Relaxed structures from a DFT study of Ti on Ta's site in LiTaO3 (R3c)

They can include metastable forms and reference structures, such as a clean host or a free molecule. Learned potentials proposed many of the starting structures, and made any amorphous part.

A periodic cell (Li38O114Ta37Ti, charge +1), relaxed in r2SCAN:
190
Lattice="7.706 10.3812 4.6005 12.8434 -1.483 -4.6005 -5.1374 11.8642 -4.6005" pbc="T T T"
O 6.211 10.614 -7.527
O 8.659 11.678 -7.549
O 8.146 8.784 -7.193
Li 5.271 8.938 -6.951
Li 7.694 13.391 -6.883
Li 10.293 8.886 -6.759
Ta 10.286 5.923 -6.179
Ta 2.6 10.345 -6.209
Ti 7.865 10.634 -6.2
Ta 10.276 14.827 -6.172
O 7.286 8.774 -5.975
O 4.319 10.13 -5.262
O 12.196 3.009 -5.209
O 9.278 4.605 -5.214
O 6.79 5.715 -5.241
O 11.936 5.701 -5.229
O 4.58 7.51 -5.22
O 9.686 7.457 -5.214
O 1.604 9.051 -5.2
O 11.844 9.061 -5.225
O -0.915 10.164 -5.223
O 9.406 10.242 -5.217
O 1.96 11.882 -5.217
O 7.065 11.905 -5.185
O 12.199 11.914 -5.224
O 4.143 13.492 -5.219
O 9.273 13.506 -5.216
O 6.782 14.624 -5.213
O 11.92 14.616 -5.218
O 9.632 16.359 -5.216
O 11.832 17.952 -5.223
Li 12.79 -1.428 -4.556
Li 10.271 2.946 -4.559
Li 2.529 7.364 -4.587
Li 7.786 7.35 -4.612
Li 0.02 11.839 -4.573
Li 5.175 11.841 -4.585
Li 7.699 16.317 -4.565
Li 12.781 16.288 -4.57
Li 12.813 7.417 -4.541
Li 10.293 11.885 -4.541
Ta 15.338 17.618 -3.982
Ta 10.309 -0.005 -3.85
Ta 7.713 4.441 -3.882
Ta 0.004 8.896 -3.87
Ta 10.26 8.949 -3.889
Ta 2.563 13.296 -3.904
Ta 7.712 13.345 -3.867
Ta 12.845 13.33 -3.867
Ta -2.512 13.353 -3.907
Ta 10.262 17.789 -3.88
Ta 12.812 4.441 -3.848
Ta 4.956 8.9 -3.796
O 6.152 7.633 -3.008
O 8.607 8.715 -2.954
O 5.799 10.41 -2.974
O 1.013 16.465 -2.955
O 13.697 17.524 -3.008
O 8.645 -0.213 -2.902
O 5.789 1.529 -2.914
O 10.922 1.567 -2.926
O 3.577 3.14 -2.917
O 8.699 3.128 -2.909
O 13.837 3.122 -2.904
O 6.057 4.247 -2.921
O 11.176 4.261 -2.902
O 3.208 6.024 -2.937
O 8.34 5.996 -2.944
O 13.474 5.976 -2.914
O 0.993 7.567 -2.896
O 11.278 7.612 -2.916
O -1.649 8.686 -2.922
O 13.772 8.696 -2.902
O 3.404 8.756 -2.862
O 0.644 10.429 -2.922
O 10.935 10.441 -2.894
O 16.061 10.423 -2.916
O -1.563 12.014 -2.927
O 3.572 12 -2.925
O 8.716 12.038 -2.894
O 13.848 12.012 -2.923
O 0.924 13.136 -2.931
O 6.062 13.13 -2.914
O 11.198 13.139 -2.911
O 16.329 13.132 -2.928
O -1.918 14.886 -2.928
O 3.238 14.851 -2.931
O 8.348 14.89 -2.922
O 13.486 14.861 -2.909
O 16.402 16.437 -2.922
O 6.133 16.477 -2.921
O 11.248 16.47 -2.897
O 3.475 17.594 -2.92
O 8.617 17.6 -2.919
O 10.943 19.321 -2.928
Li 7.714 1.471 -2.279
Li -0.028 5.917 -2.261
Li 5.138 5.947 -2.281
Li 15.406 5.935 -2.253
Li 10.262 5.961 -2.272
Li 7.7 10.39 -2.268
Li 12.851 10.382 -2.25
Li -0.007 14.832 -2.262
Li 5.172 14.812 -2.269
Li 10.266 14.827 -2.258
Li 7.691 19.278 -2.261
Li 2.513 10.429 -2.183
Li 15.408 14.797 -2.24
Ta 0.007 2.974 -1.577
Ta 5.153 2.982 -1.588
Ta 10.268 2.962 -1.562
Ta 7.702 7.434 -1.602
Ta 12.828 7.424 -1.578
Ta 17.983 7.414 -1.561
Ta -0.001 11.866 -1.574
Ta 5.136 11.857 -1.582
Ta 10.28 11.863 -1.559
Ta 15.428 11.857 -1.567
Ta 2.598 16.22 -1.644
Ta 7.701 16.312 -1.581
Ta 12.852 16.307 -1.59
Ta 5.141 20.78 -1.57
Ta 2.511 7.365 -1.518
O 6.669 6.118 -0.67
O 1.907 0.043 -0.598
O 4.147 1.63 -0.634
O 6.79 2.747 -0.622
O 1.659 2.756 -0.631
O 4.488 4.491 -0.617
O 9.611 4.497 -0.611
O 1.566 6.04 -0.587
O 11.82 6.101 -0.616
O 4.201 7.214 -0.625
O 9.334 7.213 -0.632
O 14.482 7.203 -0.617
O 1.902 8.917 -0.583
O 12.2 8.945 -0.592
O 17.353 8.94 -0.601
O 7.058 8.95 -0.627
O 4.131 10.527 -0.628
O 9.278 10.539 -0.606
O 14.41 10.537 -0.609
O 19.542 10.554 -0.636
O 1.653 11.642 -0.629
O 6.784 11.642 -0.63
O 11.926 11.658 -0.591
O 17.063 11.664 -0.626
O 4.493 13.38 -0.626
O 9.642 13.406 -0.606
O 14.768 13.395 -0.622
O 1.563 14.979 -0.634
O 6.692 14.989 -0.632
O 11.838 15.017 -0.608
O 4.212 16.105 -0.631
O 9.345 16.102 -0.621
O 1.889 17.796 -0.648
O 7.073 17.85 -0.618
O 1.654 20.55 -0.582
O 4.119 19.494 -0.522
Li 7.685 4.463 -0.014
Li 10.27 8.895 0.042
Li 15.423 8.896 0.017
Li 7.704 13.345 0.03
Li 12.844 13.352 0.031
Li 5.159 17.792 0.044
Li 2.57 4.423 0.066
Li 5.137 8.896 0.057
Li 2.566 13.33 0.052
Ta 5.132 5.936 0.719
Ta 10.265 5.927 0.72
Ta 2.572 10.373 0.736
Ta 7.704 10.382 0.727
Ta 12.855 10.381 0.731
Ta 5.136 14.823 0.723
Ta 10.273 14.839 0.729
O 3.49 5.726 1.682
O 5.786 7.457 1.685
O 10.883 7.457 1.705
O 3.582 9.057 1.693
O 8.71 9.057 1.692
O 13.871 9.053 1.701
O 6.066 10.167 1.695
O 11.207 10.172 1.71
O 8.351 11.917 1.672
O 6.149 13.511 1.67
O 8.627 14.64 1.687
O 5.782 16.357 1.67
Li 7.699 7.419 2.257
Li 10.274 11.882 2.313
Li 5.147 11.869 2.356

A periodic cell (Li38O114Ta37Ti, charge +3), relaxed in r2SCAN:
190
Lattice="7.706 10.3812 4.6005 12.8434 -1.483 -4.6005 -5.1374 11.8642 -4.6005" pbc="T T T"
O 8.621 11.9 -7.571
O 6.096 10.521 -7.54
O 8.443 8.893 -7.375
Li 5.07 8.9 -7.029
Li 10.43 8.861 -6.917
Li 7.683 13.576 -6.86
Ti 7.583 10.891 -6.529
Ta 10.295 5.876 -6.195
Ta 2.592 10.352 -6.201
Ta 10.282 14.833 -6.191
O 7.95 8.945 -5.985
O 8.909 9.857 -5.373
O 11.724 9.109 -5.254
O 4.314 10.13 -5.267
O 6.999 11.988 -5.257
O 12.196 3.01 -5.208
O 9.28 4.568 -5.225
O 6.821 5.714 -5.222
O 11.957 5.705 -5.241
O 9.704 7.366 -5.154
O 4.602 7.531 -5.216
O 1.606 9.058 -5.195
O -0.912 10.175 -5.211
O 1.953 11.89 -5.22
O 12.189 11.938 -5.214
O 4.141 13.495 -5.204
O 9.273 13.517 -5.229
O 11.926 14.625 -5.217
O 6.79 14.651 -5.228
O 9.642 16.368 -5.217
O 11.849 17.942 -5.208
Li 10.283 2.961 -4.569
Li 2.509 7.354 -4.593
Li 12.858 7.411 -4.586
Li 0.028 11.836 -4.59
Li 5.143 11.847 -4.559
Li 7.707 16.325 -4.581
Li 12.765 16.279 -4.589
Li 7.836 7.22 -4.443
Li 10.362 12.06 -4.418
Ta -2.494 13.393 -3.955
Ta 15.354 17.621 -3.999
Ta 10.241 0.052 -3.934
Ta 7.724 4.408 -3.881
Ta 12.812 4.463 -3.862
Ta 0.014 8.889 -3.871
Ta 2.558 13.305 -3.904
Ta 7.703 13.37 -3.873
Ta 12.864 13.374 -3.878
Ta 10.267 17.767 -3.874
Ta 10.309 8.784 -3.831
Ta 4.946 8.906 -3.779
O 6.159 7.638 -3.008
O 8.607 8.67 -2.954
O 5.802 10.423 -2.986
O 10.842 10.439 -3.021
O 8.715 12.026 -2.96
O 8.636 -0.211 -2.923
O 5.773 1.529 -2.937
O 10.923 1.531 -2.925
O 3.581 3.136 -2.937
O 8.708 3.097 -2.912
O 13.864 3.164 -2.915
O 6.063 4.243 -2.922
O 11.181 4.239 -2.91
O 3.21 6.02 -2.945
O 8.337 5.963 -2.93
O 13.48 5.983 -2.906
O 11.268 7.535 -2.871
O 1.006 7.564 -2.909
O -1.638 8.654 -2.925
O 13.737 8.681 -2.923
O 0.601 10.435 -2.906
O 16.043 10.418 -2.924
O 3.563 12.002 -2.925
O 13.841 12.022 -2.924
O -1.611 12.059 -2.906
O 0.91 13.134 -2.924
O 6.061 13.132 -2.922
O 11.211 13.143 -2.923
O 16.328 13.125 -2.93
O -1.9 14.912 -2.948
O 3.228 14.854 -2.925
O 8.357 14.885 -2.924
O 13.509 14.909 -2.923
O 1.017 16.471 -2.948
O 6.133 16.473 -2.918
O 11.313 16.495 -2.903
O 16.414 16.456 -2.914
O 3.482 17.6 -2.905
O 8.626 17.588 -2.919
O 13.811 17.656 -2.871
O 10.91 19.329 -2.933
O 3.396 8.768 -2.848
Li 7.69 1.462 -2.279
Li -0.012 5.925 -2.287
Li 15.412 5.916 -2.277
Li 5.145 5.953 -2.285
Li 7.707 10.376 -2.321
Li 12.812 10.38 -2.287
Li 5.173 14.808 -2.271
Li 10.283 14.842 -2.256
Li 0.002 14.851 -2.276
Li 7.7 19.268 -2.26
Li 10.253 5.894 -2.209
Li 2.486 10.435 -2.182
Li 15.433 14.8 -2.246
Ta 0.005 2.995 -1.59
Ta 5.157 2.998 -1.608
Ta 10.26 2.96 -1.559
Ta 7.699 7.423 -1.581
Ta 17.969 7.397 -1.576
Ta -0.023 11.904 -1.579
Ta 5.132 11.853 -1.587
Ta 10.265 11.858 -1.579
Ta 15.383 11.853 -1.599
Ta 2.605 16.23 -1.646
Ta 7.696 16.308 -1.583
Ta 12.886 16.32 -1.566
Ta 5.161 20.781 -1.576
Ta 2.522 7.361 -1.524
Ta 12.885 7.405 -1.538
O 1.674 2.775 -0.672
O 6.675 6.097 -0.665
O 11.919 11.617 -0.655
O 1.915 0.055 -0.601
O 4.151 1.636 -0.636
O 6.785 2.74 -0.629
O 4.488 4.493 -0.626
O 9.618 4.499 -0.619
O 1.569 6.044 -0.595
O 11.842 6.097 -0.597
O 4.21 7.211 -0.635
O 9.338 7.206 -0.621
O 14.519 7.217 -0.608
O 1.901 8.918 -0.592
O 7.047 8.939 -0.624
O 12.196 8.932 -0.607
O 17.346 8.935 -0.62
O 4.117 10.539 -0.622
O 9.273 10.526 -0.636
O 14.413 10.529 -0.615
O 19.539 10.558 -0.644
O 1.606 11.63 -0.616
O 6.781 11.644 -0.637
O 17.054 11.662 -0.632
O 4.489 13.378 -0.634
O 9.648 13.391 -0.625
O 14.757 13.385 -0.628
O 1.565 14.979 -0.634
O 6.688 14.985 -0.639
O 11.857 15.033 -0.61
O 4.209 16.108 -0.623
O 9.355 16.092 -0.637
O 1.877 17.789 -0.616
O 7.082 17.854 -0.629
O 1.654 20.533 -0.607
O 4.129 19.495 -0.541
Li 7.683 4.453 -0.022
Li 5.129 8.889 0.047
Li 10.276 8.893 0.042
Li 15.431 8.889 0.039
Li 2.566 13.324 0.033
Li 12.826 13.335 0.016
Li 7.701 13.351 0.018
Li 5.178 17.796 0.031
Li 2.569 4.446 0.05
Ta 5.135 5.932 0.715
Ta 10.271 5.929 0.729
Ta 2.556 10.363 0.733
Ta 7.704 10.385 0.702
Ta 12.854 10.37 0.721
Ta 5.131 14.809 0.712
Ta 10.276 14.844 0.719
O 3.501 5.742 1.685
O 5.786 7.464 1.668
O 10.892 7.462 1.704
O 3.572 9.051 1.688
O 8.705 9.081 1.707
O 13.861 9.057 1.705
O 6.082 10.168 1.707
O 11.202 10.174 1.692
O 8.342 11.903 1.68
O 6.149 13.504 1.662
O 8.626 14.637 1.666
O 5.793 16.337 1.666
Li 7.701 7.438 2.221
Li 5.144 11.86 2.289
Li 10.271 11.889 2.267
Li 7.682 10.386 4.013

A periodic cell (Li38O114Ta37Ti, atomic moments summing to 0.8 μB), relaxed in r2SCAN:
190
Lattice="7.706 10.3812 4.6005 12.8434 -1.483 -4.6005 -5.1374 11.8642 -4.6005" pbc="T T T"
Li 7.711 10.377 -9.103
O 8.347 8.959 -7.499
O 6.107 10.533 -7.534
O 8.617 11.639 -7.51
Li 5.132 8.889 -6.878
Li 10.255 8.865 -6.923
Li 7.705 13.306 -6.849
Ti 7.527 10.41 -6.252
Ta 10.276 5.931 -6.18
Ta 2.567 10.384 -6.179
Ta 10.276 14.829 -6.182
O 12.202 3.017 -5.227
O 9.276 4.611 -5.223
O 6.795 5.732 -5.225
O 11.927 5.733 -5.222
O 4.503 7.468 -5.231
O 9.638 7.48 -5.23
O 1.57 9.057 -5.222
O 6.704 9.104 -5.226
O 11.769 9.099 -5.243
O -0.92 10.172 -5.228
O 4.212 10.184 -5.224
O 9.297 10.249 -5.167
O 1.919 11.911 -5.224
O 7.07 11.901 -5.239
O 12.195 11.924 -5.229
O 4.134 13.503 -5.224
O 9.277 13.518 -5.216
O 6.783 14.613 -5.227
O 11.928 14.633 -5.224
O 9.634 16.367 -5.229
O 11.846 17.957 -5.221
Li 10.277 2.972 -4.568
Li 2.574 7.413 -4.567
Li 12.859 7.41 -4.579
Li 7.711 7.458 -4.622
Li -0.011 11.867 -4.582
Li 5.148 11.856 -4.576
Li 7.711 16.293 -4.561
Li 12.866 16.324 -4.567
Li 10.285 11.917 -4.527
Ta 10.255 0.017 -3.898
Ta 12.853 4.446 -3.884
Ta 7.704 4.456 -3.875
Ta 0.002 8.891 -3.886
Ta 5.163 8.91 -3.898
Ta -2.611 13.346 -3.854
Ta 7.699 13.318 -3.898
Ta 2.578 13.352 -3.885
Ta 12.847 13.356 -3.887
Ta 10.284 17.785 -3.873
Ta 10.315 8.85 -3.846
Ta 15.426 17.835 -3.849
O 8.615 -0.2 -2.933
O 5.781 1.528 -2.924
O 10.916 1.529 -2.929
O 3.574 3.122 -2.926
O 8.711 3.127 -2.926
O 13.849 3.123 -2.924
O 6.062 4.245 -2.924
O 11.202 4.238 -2.924
O 3.216 5.976 -2.929
O 8.364 5.986 -2.927
O 13.497 5.975 -2.918
O 11.28 7.533 -2.912
O 1.01 7.573 -2.93
O 6.157 7.579 -2.936
O -1.646 8.681 -2.932
O 3.502 8.685 -2.931
O 8.632 8.721 -2.942
O 13.749 8.679 -2.935
O 0.631 10.426 -2.919
O 5.779 10.434 -2.916
O 10.932 10.41 -2.916
O 16.048 10.428 -2.928
O -1.587 12.016 -2.918
O 3.561 12.023 -2.917
O 8.723 12.005 -2.94
O 13.847 12.024 -2.928
O 0.91 13.143 -2.929
O 6.054 13.134 -2.927
O 11.198 13.137 -2.928
O 16.33 13.144 -2.924
O -1.925 14.88 -2.919
O 3.213 14.877 -2.928
O 8.337 14.864 -2.931
O 13.496 14.878 -2.923
O 1.009 16.478 -2.929
O 6.137 16.472 -2.925
O 11.28 16.464 -2.92
O 16.418 16.481 -2.915
O 3.491 17.591 -2.926
O 8.63 17.583 -2.927
O 13.76 17.588 -2.926
O 10.92 19.324 -2.922
Li 7.701 1.489 -2.266
Li 0.004 5.932 -2.265
Li 5.14 5.932 -2.273
Li 15.423 5.926 -2.264
Li 2.566 10.371 -2.273
Li 7.7 10.387 -2.268
Li 12.852 10.376 -2.264
Li 0.001 14.845 -2.276
Li 5.133 14.831 -2.269
Li 10.267 14.82 -2.273
Li 15.418 14.838 -2.268
Li 7.703 19.271 -2.266
Li 10.274 5.906 -2.246
Ta -0.003 2.963 -1.58
Ta 5.128 2.956 -1.571
Ta 10.277 2.966 -1.585
Ta 2.581 7.42 -1.592
Ta 7.705 7.416 -1.59
Ta 12.87 7.402 -1.561
Ta 17.987 7.415 -1.578
Ta -0.002 11.892 -1.604
Ta 5.135 11.865 -1.579
Ta 10.281 11.856 -1.58
Ta 15.401 11.87 -1.587
Ta 2.567 16.33 -1.572
Ta 7.706 16.3 -1.589
Ta 12.851 16.312 -1.577
Ta 5.135 20.767 -1.577
O 1.925 0.051 -0.624
O 4.129 1.648 -0.618
O 1.641 2.758 -0.617
O 6.786 2.758 -0.626
O 4.497 4.502 -0.625
O 9.633 4.498 -0.631
O 1.572 6.098 -0.624
O 6.713 6.1 -0.627
O 11.854 6.085 -0.614
O 4.227 7.211 -0.629
O 9.362 7.21 -0.635
O 14.508 7.216 -0.618
O 1.927 8.948 -0.634
O 7.067 8.948 -0.63
O 12.204 8.937 -0.625
O 17.33 8.95 -0.633
O 4.126 10.545 -0.62
O 9.273 10.541 -0.622
O 14.409 10.54 -0.627
O 19.543 10.541 -0.621
O 1.62 11.649 -0.62
O 6.783 11.658 -0.623
O 11.928 11.653 -0.627
O 17.058 11.663 -0.632
O 4.488 13.396 -0.621
O 9.634 13.387 -0.628
O 14.767 13.398 -0.623
O 1.566 14.99 -0.627
O 6.702 14.986 -0.622
O 11.847 14.989 -0.621
O 4.22 16.109 -0.625
O 9.356 16.095 -0.632
O 1.93 17.849 -0.623
O 7.068 17.839 -0.63
O 4.134 19.446 -0.616
O 1.648 20.562 -0.616
Li 2.573 4.447 0.033
Li 7.708 4.447 0.038
Li 5.141 8.9 0.033
Li 10.277 8.895 0.04
Li 15.416 8.902 0.04
Li 2.564 13.345 0.033
Li 7.707 13.344 0.034
Li 12.847 13.346 0.043
Li 5.135 17.798 0.029
Ta 5.138 5.935 0.718
Ta 10.275 5.935 0.719
Ta 2.566 10.375 0.72
Ta 7.707 10.379 0.721
Ta 12.844 10.378 0.722
Ta 5.136 14.831 0.718
Ta 10.275 14.826 0.718
O 3.494 5.73 1.675
O 5.784 7.466 1.677
O 10.917 7.464 1.675
O 3.567 9.056 1.678
O 8.708 9.056 1.677
O 13.845 9.053 1.675
O 6.056 10.173 1.673
O 11.195 10.174 1.674
O 8.351 11.911 1.676
O 6.138 13.506 1.678
O 8.629 14.621 1.676
O 5.781 16.359 1.682
Li 5.131 11.862 2.326
Li 10.275 11.862 2.346
Li 7.706 7.413 2.356

A periodic cell (Li38O114Ta37Ti, charge +2, atomic moments summing to 0.8 μB), relaxed in r2SCAN:
190
Lattice="7.706 10.3812 4.6005 12.8434 -1.483 -4.6005 -5.1374 11.8642 -4.6005" pbc="T T T"
O 6.231 10.571 -7.479
O 8.652 11.771 -7.536
O 8.162 8.796 -7.21
Li 5.131 8.911 -7.04
Li 7.687 13.467 -6.871
Li 10.411 8.898 -6.743
Ta 10.278 5.927 -6.174
Ta 2.588 10.341 -6.199
Ti 7.861 10.756 -6.23
Ta 10.273 14.825 -6.165
O 7.443 8.735 -6.07
O 4.307 10.132 -5.251
O 12.19 3.015 -5.199
O 9.271 4.609 -5.209
O 6.794 5.714 -5.227
O 11.921 5.714 -5.216
O 4.608 7.536 -5.224
O 9.657 7.467 -5.217
O 1.598 9.053 -5.185
O 11.82 9.078 -5.227
O -0.925 10.167 -5.209
O 9.351 10.234 -5.23
O 1.944 11.884 -5.214
O 7.042 11.945 -5.178
O 12.193 11.92 -5.206
O 4.137 13.489 -5.212
O 9.263 13.511 -5.207
O 6.78 14.64 -5.199
O 11.915 14.612 -5.208
O 9.625 16.362 -5.207
O 11.829 17.954 -5.209
Li 2.53 7.369 -4.575
Li 0.01 11.835 -4.566
Li 5.16 11.848 -4.562
Li 7.688 16.33 -4.557
Li 12.725 16.277 -4.556
Li 10.269 2.946 -4.549
Li 7.799 7.256 -4.487
Li 12.81 7.43 -4.537
Li 10.283 11.89 -4.52
Ta 15.308 17.533 -4.062
Ta 7.715 4.428 -3.871
Ta 0.003 8.9 -3.855
Ta 10.253 8.947 -3.878
Ta 2.555 13.28 -3.911
Ta 12.848 13.335 -3.855
Ta -2.494 13.37 -3.917
Ta 10.241 17.783 -3.878
Ta 10.322 -0.007 -3.83
Ta 12.805 4.453 -3.84
Ta 4.942 8.911 -3.777
Ta 7.711 13.373 -3.84
O 6.148 7.64 -3.003
O 8.591 8.713 -2.955
O 5.794 10.419 -2.966
O 1.014 16.451 -2.964
O 13.718 17.556 -2.987
O 8.664 -0.224 -2.885
O 5.782 1.533 -2.907
O 10.927 1.556 -2.904
O 3.577 3.148 -2.913
O 8.703 3.12 -2.901
O 13.84 3.141 -2.898
O 6.056 4.25 -2.91
O 11.169 4.255 -2.893
O 3.205 6.034 -2.927
O 8.332 5.995 -2.937
O 13.461 5.988 -2.906
O 0.982 7.572 -2.878
O 11.262 7.619 -2.911
O -1.656 8.696 -2.91
O 13.762 8.704 -2.896
O 3.387 8.76 -2.851
O 0.635 10.438 -2.908
O 16.059 10.421 -2.898
O 10.915 10.452 -2.903
O -1.571 12.032 -2.911
O 3.567 11.998 -2.918
O 8.709 12.048 -2.889
O 13.85 12.019 -2.905
O 0.92 13.142 -2.92
O 6.06 13.138 -2.898
O 11.204 13.147 -2.896
O 16.331 13.129 -2.905
O 3.25 14.836 -2.932
O -1.913 14.897 -2.924
O 8.356 14.906 -2.904
O 13.49 14.876 -2.906
O 6.131 16.479 -2.909
O 11.26 16.487 -2.894
O 16.389 16.451 -2.922
O 3.472 17.583 -2.913
O 8.606 17.606 -2.908
O 10.919 19.327 -2.927
Li 7.713 1.467 -2.28
Li -0.033 5.924 -2.255
Li 15.395 5.937 -2.251
Li 5.134 5.955 -2.275
Li 10.254 5.959 -2.258
Li 7.696 10.397 -2.264
Li -0.013 14.838 -2.251
Li 5.184 14.811 -2.257
Li 7.68 19.285 -2.25
Li 2.506 10.429 -2.168
Li 12.839 10.389 -2.243
Li 10.274 14.84 -2.242
Li 15.41 14.791 -2.215
Ta 2.605 16.178 -1.669
Ta 0.004 2.985 -1.567
Ta 5.155 2.993 -1.588
Ta 7.694 7.44 -1.583
Ta 12.823 7.432 -1.568
Ta 17.98 7.405 -1.556
Ta 0.006 11.886 -1.562
Ta 5.129 11.862 -1.568
Ta 10.273 11.874 -1.55
Ta 7.695 16.323 -1.56
Ta 12.862 16.314 -1.583
Ta 5.134 20.778 -1.557
Ta 10.264 2.967 -1.544
Ta 2.508 7.369 -1.505
Ta 15.428 11.847 -1.55
O 6.663 6.12 -0.662
O 1.823 17.746 -0.67
O 1.892 0.034 -0.564
O 4.144 1.632 -0.628
O 6.786 2.746 -0.615
O 1.663 2.761 -0.634
O 4.481 4.494 -0.612
O 9.603 4.499 -0.602
O 1.554 6.047 -0.578
O 11.811 6.109 -0.61
O 4.196 7.214 -0.612
O 9.324 7.218 -0.617
O 14.474 7.207 -0.611
O 1.901 8.924 -0.568
O 17.377 8.924 -0.567
O 7.05 8.954 -0.613
O 12.19 8.951 -0.584
O 4.126 10.533 -0.613
O 9.27 10.546 -0.602
O 14.408 10.535 -0.591
O 19.547 10.555 -0.612
O 1.647 11.648 -0.608
O 6.776 11.648 -0.617
O 17.061 11.64 -0.593
O 11.919 11.656 -0.587
O 4.486 13.385 -0.614
O 9.64 13.415 -0.597
O 14.77 13.392 -0.608
O 1.561 14.965 -0.633
O 6.687 14.996 -0.617
O 11.837 15.037 -0.6
O 4.197 16.107 -0.619
O 9.342 16.112 -0.608
O 7.066 17.859 -0.603
O 1.664 20.538 -0.565
O 4.105 19.469 -0.534
Li 7.674 4.461 -0.026
Li 15.426 8.893 0.032
Li 7.702 13.352 0.039
Li 12.837 13.354 0.031
Li 2.56 4.436 0.071
Li 5.131 8.898 0.064
Li 10.259 8.901 0.053
Li 2.565 13.331 0.075
Li 5.168 17.789 0.052
Ta 5.126 5.93 0.727
Ta 10.264 5.929 0.734
Ta 7.7 10.394 0.734
Ta 12.844 10.383 0.742
Ta 5.128 14.824 0.735
Ta 10.27 14.849 0.74
Ta 2.567 10.374 0.75
O 3.491 5.732 1.698
O 5.787 7.455 1.692
O 10.876 7.459 1.717
O 3.581 9.062 1.713
O 8.708 9.067 1.698
O 13.863 9.061 1.715
O 6.068 10.167 1.713
O 11.198 10.174 1.728
O 8.344 11.925 1.683
O 6.142 13.516 1.688
O 8.624 14.645 1.698
O 5.768 16.369 1.675
Li 7.706 7.43 2.168
Li 10.269 11.893 2.304
Li 5.148 11.866 2.37
Li 7.656 10.427 4.543
